Relaxed structures: TiTe2

In TiTe2, one Ti atom in 9 was replaced by Zn or Ge. All runs used one cell of 27 atoms, in which the atoms and the lattice relaxed.

TiTe2 (P-3m1), relaxed in BEEF-vdW (VASP):
{"group": "P-3m1", "cell": {"a": 3.796, "c": 6.864}, "sites": [["Te", "2d", "1/3", "2/3", 0.2518], ["Ti", "1a", 0, 0, 0]]}

TiTe2 (P-3m1), relaxed in r2SCAN+D3(BJ)+SOC (our DFT code):
{"group": "P-3m1", "cell": {"a": 3.775, "c": 6.578}, "sites": [["Te", "2d", "1/3", "2/3", 0.2578], ["Ti", "1a", 0, 0, 0]]}

TiTe2 (P-3m1), relaxed in LDA (CP2K):
{"group": "P-3m1", "cell": {"a": 3.701, "c": 6.42}, "sites": [["Te", "2d", "1/3", "2/3", 0.2644], ["Ti", "1a", 0, 0, 0]]}

Zn substituting for Ti in TiTe2 (P-3m1), 1 in 9, relaxed in r2SCAN+D3(BJ) (our DFT code):
{"group": "R-3m", "cell": {"a": 11.421, "c": 19.466}, "sites": [["Te", "18h", 0.104, 0.552, 0.5819], ["Te", "18h", 0.11, 0.22, 0.2463], ["Te", "18h", 0.1111, 0.2222, 0.5802], ["Ti", "6c", 0, 0, 0.3337], ["Ti", "18f", 0, 0.3358, 0], ["Zn", "3a", 0, 0, 0]]}

Zn substituting for Ti in TiTe2 (P-3m1), 1 in 9, relaxed in rVV10 (our DFT code):
{"group": "R-3m", "cell": {"a": 11.6, "c": 19.571}, "sites": [["Te", "18h", 0.1019, 0.5509, 0.5815], ["Te", "18h", 0.1097, 0.2195, 0.2451], ["Te", "18h", 0.111, 0.2219, 0.5796], ["Ti", "6c", 0, 0, 0.3339], ["Ti", "18f", 0, 0.3379, 0], ["Zn", "3a", 0, 0, 0]]}

Zn substituting for Ti in TiTe2 (P-3m1), 1 in 9, relaxed in BEEF-vdW (VASP):
{"group": "R-3m", "cell": {"a": 11.525, "c": 20.214}, "sites": [["Te", "18h", 0.1014, 0.5507, 0.5838], ["Te", "18h", 0.1097, 0.2194, 0.2478], ["Te", "18h", 0.111, 0.222, 0.5821], ["Ti", "6c", 0, 0, 0.334], ["Ti", "18f", 0, 0.3373, 0], ["Zn", "3a", 0, 0, 0]]}

Zn substituting for Ti in TiTe2 (P-3m1), 1 in 9, relaxed in r2SCAN+D3(BJ)+SOC (our DFT code):
{"group": "R-3m", "cell": {"a": 11.432, "c": 19.465}, "sites": [["Te", "18h", 0.1042, 0.5521, 0.5819], ["Te", "18h", 0.1101, 0.2201, 0.2464], ["Te", "18h", 0.1111, 0.2222, 0.5803], ["Ti", "6c", 0, 0, 0.3337], ["Ti", "18f", 0, 0.3358, 0], ["Zn", "3a", 0, 0, 0]]}

Zn substituting for Ti in TiTe2 (P-3m1), 1 in 9, relaxed in HSE06+D3(BJ) (our DFT code):
{"group": "R-3m", "cell": {"a": 11.14, "c": 18.651}, "sites": [["Te", "18h", 0.1039, 0.5519, 0.5774], ["Te", "18h", 0.1102, 0.2203, 0.2425], ["Te", "18h", 0.1109, 0.5555, 0.2429], ["Ti", "6c", 0, 0, 0.3336], ["Ti", "18f", 0, 0.3354, 0], ["Zn", "3a", 0, 0, 0]]}

Zn substituting for Ti in TiTe2 (P-3m1), 1 in 9, relaxed in LDA (CP2K):
{"group": "R-3m", "cell": {"a": 11.221, "c": 18.979}, "sites": [["Te", "18h", 0.1026, 0.5513, 0.5807], ["Te", "18h", 0.1096, 0.2193, 0.2433], ["Te", "18h", 0.111, 0.222, 0.5782], ["Ti", "6c", 0, 0, 0.3336], ["Ti", "18f", 0, 0.3393, 0], ["Zn", "3a", 0, 0, 0]]}

Ge substituting for Ti in TiTe2 (P-3m1), 1 in 9, relaxed in r2SCAN+D3(BJ) (our DFT code):
{"group": "R-3m", "cell": {"a": 11.468, "c": 19.462}, "sites": [["Ge", "3a", 0, 0, 0], ["Te", "18h", 0.1014, 0.5507, 0.5826], ["Te", "18h", 0.1098, 0.2195, 0.246], ["Te", "18h", 0.1107, 0.2214, 0.5803], ["Ti", "6c", 0, 0, 0.3335], ["Ti", "18f", 0, 0.3382, 0]]}

Ge substituting for Ti in TiTe2 (P-3m1), 1 in 9, relaxed in rVV10 (our DFT code):
{"group": "R-3m", "cell": {"a": 11.654, "c": 19.583}, "sites": [["Ge", "3a", 0, 0, 0], ["Te", "18h", 0.098, 0.549, 0.5808], ["Te", "18h", 0.1097, 0.2194, 0.2459], ["Te", "18h", 0.1109, 0.2218, 0.5797], ["Ti", "6c", 0, 0, 0.3336], ["Ti", "18f", 0, 0.3371, 0]]}

Ge substituting for Ti in TiTe2 (P-3m1), 1 in 9, relaxed in BEEF-vdW (VASP):
{"group": "R-3m", "cell": {"a": 11.571, "c": 20.25}, "sites": [["Ge", "3a", 0, 0, 0], ["Te", "18h", 0.0982, 0.5491, 0.5841], ["Te", "18h", 0.1096, 0.2191, 0.2481], ["Te", "18h", 0.1107, 0.2215, 0.5824], ["Ti", "6c", 0, 0, 0.3337], ["Ti", "18f", 0, 0.338, 0]]}

Ge substituting for Ti in TiTe2 (P-3m1), 1 in 9, relaxed in r2SCAN+D3(BJ)+SOC (our DFT code):
{"group": "R-3m", "cell": {"a": 11.483, "c": 19.467}, "sites": [["Ge", "3a", 0, 0, 0], ["Te", "18h", 0.1011, 0.5505, 0.5826], ["Te", "18h", 0.1098, 0.2195, 0.2462], ["Te", "18h", 0.1107, 0.2215, 0.5805], ["Ti", "6c", 0, 0, 0.3335], ["Ti", "18f", 0, 0.3381, 0]]}

Ge substituting for Ti in TiTe2 (P-3m1), 1 in 9, relaxed in HSE06+D3(BJ) (our DFT code):
{"group": "R-3m", "cell": {"a": 11.195, "c": 18.596}, "sites": [["Ge", "3a", 0, 0, 0], ["Te", "18h", 0.1015, 0.5507, 0.5787], ["Te", "18h", 0.1098, 0.2195, 0.2416], ["Te", "18h", 0.1107, 0.2215, 0.5764], ["Ti", "6c", 0, 0, 0.3333], ["Ti", "18f", 0, 0.3392, 0]]}

Ge substituting for Ti in TiTe2 (P-3m1), 1 in 9, relaxed in LDA (CP2K):
{"group": "R-3m", "cell": {"a": 11.26, "c": 19.017}, "sites": [["Ge", "3a", 0, 0, 0], ["Te", "18h", 0.0992, 0.5496, 0.5804], ["Te", "18h", 0.1095, 0.2191, 0.2437], ["Te", "18h", 0.1108, 0.2216, 0.5784], ["Ti", "6c", 0, 0, 0.3333], ["Ti", "18f", 0, 0.3399, 0]]}
